Relaxed structures: PtCuSn2

Films of PtCuSn2 with (010) faces were cut to different thicknesses. Each has the bulk's composition, and bare surfaces. Indices refer to the conventional cell of the ordered crystal (Pnnm). On the hexagonal axes of the simpler crystal in which Cu and Pt aren't told apart, (010) is of the type {10-10}. The in-plane lattice was held at the bulk's, and all atoms relaxed.

The (010) surface of PtCuSn2 (Pnnm), 3.5 Å film, relaxed in PBEsol (Quantum ESPRESSO):
4
Lattice="4.1699 0 0 0 5.2125 0 0 0 15.2173" pbc="T T F"
Sn 2.085 3.885 6.713
Pt 0 0 7.609
Cu 0 2.606 7.609
Sn 2.085 1.327 8.505

The (010) surface of PtCuSn2 (Pnnm), 7.0 Å film, relaxed in PBEsol (Quantum ESPRESSO):
8
Lattice="4.1699 0 0 0 5.2125 0 0 0 18.7329" pbc="T T F"
Sn 2.085 3.922 6.65
Cu 0 2.581 7.611
Pt 0 5.164 7.729
Sn 2.085 1.364 8.62
Sn 0 3.97 10.113
Pt 2.085 2.558 11.003
Cu 2.085 5.187 11.122
Sn 0 1.316 12.083

The (010) surface of PtCuSn2 (Pnnm), 10.5 Å film, relaxed in PBEsol (Quantum ESPRESSO):
12
Lattice="4.1699 0 0 0 5.2125 0 0 0 22.2486" pbc="T T F"
Sn 2.085 4.034 6.538
Cu 0 2.647 7.535
Pt 0 0.043 7.685
Sn 2.085 1.457 8.66
Sn 0 3.958 10.004
Cu 2.085 0 11.124
Pt 2.085 2.606 11.124
Sn 0 1.255 12.245
Sn 2.085 3.755 13.589
Pt 0 5.17 14.563
Cu 0 2.565 14.714
Sn 2.085 1.178 15.711

The (010) surface of PtCuSn2 (Pnnm), 14.1 Å film, relaxed in PBEsol (Quantum ESPRESSO):
16
Lattice="4.1699 0 0 0 5.2125 0 0 0 25.7642" pbc="T T F"
Sn 2.085 4.006 6.551
Cu 0 2.603 7.539
Pt 0 5.198 7.71
Sn 2.085 1.422 8.642
Sn 0 3.898 10.031
Pt 2.085 2.551 11.125
Cu 2.085 5.187 11.086
Sn 0 1.198 12.255
Sn 2.085 3.804 13.509
Pt 0 5.157 14.639
Cu 0 2.581 14.678
Sn 2.085 1.292 15.733
Sn 0 4.029 17.122
Pt 2.085 2.591 18.054
Cu 2.085 5.209 18.225
Sn 0 1.4 19.213
